Trigonal MgNi3F8 from first principles

The starting structure is a calculated one from the Alexandria database (agm006022495).

r2SCAN+rVV10: meta-GGA DFT (VASP), gave the structure
HSE06: hybrid DFT (Quantum ESPRESSO), at the r2SCAN+rVV10 geometry
rev-vdW-DF2: plane-wave DFT (VASP), relaxed for itself
OFR2: meta-GGA DFT (VASP), at the r2SCAN+rVV10 geometry

Computing times, on virtual CPUs of a shared AMD EPYC server
Method | k-points | One run
r2SCAN+rVV10 (VASP) | 5×5×5 | not given
rev-vdW-DF2 (VASP) | 5×5×5 | not given
OFR2 (VASP) | 5×5×5 | not given
HSE06 (Quantum ESPRESSO) | 3×3×3 | 17 min on 16 CPUs
HSE03 (VASP) | 3×3×3 | not given
PBEsol+DMFT (w2dynamics) | 8×8×8 | not given
One run is the wall time to compute the 12-atom cell from scratch, at fixed geometry with those k-points, plus any analysis of its bands, orbitals and charges, which differs between methods. DMFT's k-points and times are for primitive cells, which can have fewer atoms, and one run covers its bands and all the iterations of its loop.

OFR2 is an orbital-free form of r2SCAN, made for metals, which takes the density's Laplacian in place of the kinetic energy density. OFR2 typically makes a semiconductor's gap 1.0 eV too narrow. The spins were started parallel, and another order may lie lower.

data_MgNi3F8
_symmetry_space_group_name_H-M 'R-3m'
_symmetry_Int_Tables_number 166
_cell_length_a 6.144
_cell_length_b 6.144
_cell_length_c 12.135
_cell_angle_alpha 90
_cell_angle_beta 90
_cell_angle_gamma 120
loop_
_atom_site_label
_atom_site_fract_x
_atom_site_fract_y
_atom_site_fract_z
F1 0 0 0.2541
F2 0.1656 0.3312 0.0773
Mg1 0 0 0
Ni1 0 0.5 0

Mg has 6 F at 2.00 Å; Ni has 6 F at 2.01 to 2.02 Å.

Property | Method and value
Band gap (eV) | r2SCAN+rVV10 gives 3.03, HSE06 gives 5.10, rev-vdW-DF2 gives 1.26, OFR2 gives 2.15
Formation energy (eV/atom) | r2SCAN+rVV10 gives −2.588, rev-vdW-DF2 gives −2.158
Spin moment per atom (μB) | r2SCAN+rVV10 gives 0.50, HSE06 gives 0.50, rev-vdW-DF2 gives 0.50, OFR2 gives 0.50
Volume per atom (Å³) | r2SCAN+rVV10 gives 11.02, rev-vdW-DF2 gives 11.57

In r2SCAN+rVV10 the valence edge is mainly Ni d; the conduction edge is mainly Ni d. Dynamical mean-field theory (PBEsol+DMFT in w2dynamics; U = 8.9 eV and J = 0.93 eV on Ni d; a static U of 12 eV on F p) describes the paramagnet at 600 K. Such results depend on U and J. The paramagnet is an insulator, but the Monte Carlo doesn't settle the size of its gap. It has unscreened d moments of up to 1.9 μB.